Relaxed structures: PtNi3Si4

Biaxial strain was applied to PtNi3Si4 in the (0001) plane. Positive strain is tensile. Indices refer to the conventional cell of the ordered crystal (R3). On the cubic axes of the simpler crystal in which Ni and Pt aren't told apart, (0001) is of the type {111}. The atoms and the rest of the lattice relaxed, so that the only stress is the imposed one.

PtNi3Si4 (R3), relaxed in PBEsol (CP2K):
{"group": "R3", "cell": {"a": 6.529, "c": 7.883}, "sites": [["Ni", "9b", 0.098, 0.7085, 0.0533], ["Pt", "3a", 0, 0, 0.8507], ["Si", "3a", 0, 0, 0.1731], ["Si", "9b", 0.0256, 0.264, 0.6054]]}

PtNi3Si4 (R3), -1.5% biaxial strain in the (0001) plane, relaxed in PBE (VASP):
{"group": "R3", "cell": {"a": 6.462, "c": 8.155}, "sites": [["Ni", "9b", 0.0396, 0.7717, 0.6121], ["Pt", "3a", 0, 0, 0.1501], ["Si", "3a", 0, 0, 0.8333], ["Si", "9b", 0.0965, 0.4048, 0.0601]]}

PtNi3Si4 (R3), -3% biaxial strain in the (0001) plane, relaxed in PBE (VASP):
{"group": "R3", "cell": {"a": 6.364, "c": 8.32}, "sites": [["Ni", "9b", 0.0394, 0.7728, 0.6108], ["Pt", "3a", 0, 0, 0.1525], ["Si", "3a", 0, 0, 0.835], ["Si", "9b", 0.0965, 0.4052, 0.06]]}

PtNi3Si4 (R3), -4.5% biaxial strain in the (0001) plane, relaxed in PBE (VASP):
{"group": "R3", "cell": {"a": 6.265, "c": 8.537}, "sites": [["Ni", "9b", 0.0399, 0.7731, 0.6087], ["Pt", "3a", 0, 0, 0.1583], ["Si", "3a", 0, 0, 0.8348], ["Si", "9b", 0.0945, 0.4037, 0.0603]]}

PtNi3Si4 (R3), -4.5% biaxial strain in the (0001) plane, relaxed in PBEsol (CP2K):
{"group": "R3", "cell": {"a": 6.235, "c": 8.419}, "sites": [["Ni", "9b", 0.0398, 0.773, 0.6093], ["Pt", "3a", 0, 0, 0.1567], ["Si", "3a", 0, 0, 0.8355], ["Si", "9b", 0.095, 0.4037, 0.06]]}

PtNi3Si4 (R3), -4.5% biaxial strain in the (0001) plane, other dimensions held, relaxed in PBE (VASP):
{"group": "R3", "cell": {"a": 6.265, "c": 8.0}, "sites": [["Ni", "9b", 0.0391, 0.7709, 0.6127], ["Pt", "3a", 0, 0, 0.1487], ["Si", "3a", 0, 0, 0.8342], ["Si", "9b", 0.0975, 0.4071, 0.0597]]}
